ZnCd3Ta2Pd18 (I4mm)

This crystal was derived from Mg2TaPd9 (P4/mmm) by replacing 75% of the Mg by Cd in an ordered pattern, then replacing Mg by Zn.

Our DFT code relaxed the cell in r2SCAN, with our DFT code's soft PAW datasets, plane waves to 500 eV, Gaussian smearing of 0.1 eV. A copy was also relaxed with the hybrid HSE06 (our DFT code) and PBEsol (our DFT code).

Computing times, on virtual CPUs of a shared AMD EPYC server
Method | k-points | One run
r2SCAN (our DFT code) | 6×6×6 | 4 min on 2 CPUs
r2SCAN (VASP) | 6×6×6 | not given
PBEsol (our DFT code) | 6×6×6 | 2.5 min on 2 CPUs
HSE12s (our DFT code) | 6×6×6 | 2.3 min on 16 CPUs
HSE06 (our DFT code) | 6×6×6 | 2.5 min on 16 CPUs
One run is the wall time to compute the 24-atom cell from scratch, at fixed geometry with those k-points, plus any analysis of its bands, orbitals and charges, which differs between methods.

HSE06 tends to make a metal's bands too wide and its moments too large, so a GGA is often nearer to measurement. The density of states is a broadened average over interpolated bands, and can be 20% or more from the value at the Fermi level itself.

data_ZnCd3Ta2Pd18
_symmetry_space_group_name_H-M 'I4mm'
_symmetry_Int_Tables_number 107
_cell_length_a 5.571
_cell_length_b 5.571
_cell_length_c 23.918
_cell_angle_alpha 90
_cell_angle_beta 90
_cell_angle_gamma 90
loop_
_atom_site_label
_atom_site_fract_x
_atom_site_fract_y
_atom_site_fract_z
Cd1 0 0 0.1686
Cd2 0 0 0.6671
Cd3 0 0 0.3335
Zn1 0 0 0.8316
Pd1 0 0.5 0.4991
Pd2 0.2533 0.2533 0.2522
Pd3 0 0.5 0.164
Pd4 0 0.5 0.3367
Pd5 0.2499 0.2499 0.0783
Pd6 0.2524 0.2524 0.4199
Ta1 0 0 0.9996
Ta2 0 0 0.4986

At 0 K, the machine-learned potential PET-OMAD-S finds no imaginary vibration at the zone centre.

Property | Method and value
Formation energy (eV/atom) | r2SCAN gives −0.404, HSE06 gives −0.525, PBEsol gives −0.392
Volume per atom (Å³) | r2SCAN gives 15.47, HSE06 gives 15.54, PBEsol gives 15.12
Density of states within 0.4 eV of E_F (states/eV per atom) | r2SCAN gives 0.65, HSE06 gives 0.41, PBEsol gives 0.71

It has no band gap in r2SCAN, and the states at the Fermi level are mainly Pd d. It has none in HSE12s or HSE06 either.